Magnetic moments of BeGdZn12 (Fm-3c)

The starting structure is that of Be13Ho (Fm-3c), with Ho replaced by Gd, and the Be on one of its sites replaced by Zn.

VASP relaxed the atoms and the lattice in PBE+U, with PBE PAW potentials (Be, Zn, Gd), a 520 eV cutoff, Gaussian smearing of 0.1 eV, U = 6 eV on Gd f and 4×4×4 k-points along the computed cell's own vectors. The spins are collinear and spin–orbit coupling is left out, so no moment has an orbital part. An atom's moment is the part within a sphere round it, so the atoms' moments needn't add up to the cell's. In a test, a search of spin orders like the one below ended with antiparallel spins for three in four known antiferromagnets, and with parallel ones for seven in eight ferromagnets.

Computing times, on virtual CPUs of a shared Intel Xeon server
Method | k-points | Work | Runs | Total CPU time
PBE+U (VASP) | 4×4×4 | 1 cell of 28 atoms, relaxed | 3 | 3.3 h
A total includes any relaxation, mostly from another method's geometry, and further runs for band edges, spin states, other properties or references, whose cells and meshes can differ.

The PBE+U formation energy is against the pure elements, each relaxed by the same method, and has no fitted corrections. In a test on known compounds, such values lay typically 0.05 eV per atom from measured enthalpies, and over 0.18 in one case of ten. It doesn't show whether the crystal is stable against other compounds.

The crystal is cubic (Fm-3c). Its 28-atom cell in JSON:
{"lattice_angstrom": [[0.0, 6.0, 6.0], [6.0, 0.0, 6.0], [6.0, 6.0, 0.0]], "species": ["Be", "Be", "Zn", "Zn", "Zn", "Zn", "Zn", "Zn", "Zn", "Zn", "Zn", "Zn", "Zn", "Zn", "Zn", "Zn", "Zn", "Zn", "Zn", "Zn", "Zn", "Zn", "Zn", "Zn", "Zn", "Zn", "Gd", "Gd"], "fractional": [[0.5, 0.5, 0.5], [0.0, 0.0, 0.0], [0.7954, 0.5564, 0.2046], [0.2046, 0.4436, 0.7954], [0.5564, 0.7954, 0.4436], [0.4436, 0.2046, 0.5564], [0.2954, 0.9436, 0.7046], [0.7046, 0.0564, 0.2954], [0.9436, 0.2954, 0.0564], [0.0564, 0.7046, 0.9436], [0.2046, 0.7954, 0.5564], [0.7954, 0.2046, 0.4436], [0.4436, 0.5564, 0.7954], [0.5564, 0.4436, 0.2046], [0.7046, 0.2954, 0.9436], [0.2954, 0.7046, 0.0564], [0.0564, 0.9436, 0.2954], [0.9436, 0.0564, 0.7046], [0.5564, 0.2046, 0.7954], [0.4436, 0.7954, 0.2046], [0.7954, 0.4436, 0.5564], [0.2046, 0.5564, 0.4436], [0.9436, 0.7046, 0.2954], [0.0564, 0.2954, 0.7046], [0.2954, 0.0564, 0.9436], [0.7046, 0.9436, 0.0564], [0.25, 0.25, 0.25], [0.75, 0.75, 0.75]]}

Spin moments in μB, in the same order of atoms:
PBE+U: 0.00 0.00 −0.01 −0.01 −0.01 −0.01 −0.01 −0.01 −0.01 −0.01 −0.01 −0.01 −0.01 −0.01 −0.01 −0.01 −0.01 −0.01 −0.01 −0.01 −0.01 −0.01 −0.01 −0.01 −0.01 −0.01 6.95 6.95

Property | Method and value
Net spin moment of the 28-atom cell | PBE+U gives 14.39 μB
Formation energy | PBE+U gives −0.152 eV/atom
Volume | PBE+U gives 15.43 Å³ per atom

In PBE+U the state given has parallel spins, and no gap or one of under 0.1 eV. Its spins started with sizes of 7 μB on Gd. The crystal was first relaxed from a start with parallel spins, and one other pattern of signs was then tried at that geometry. The first state is the one given. The other had antiparallel spins that cancel, and lay 2 meV per atom of Gd above it. So small a difference leaves the true order open. The relaxation kept the symmetry of the atoms and their starting spins. Any distortions of under 0.02 Å were then averaged out.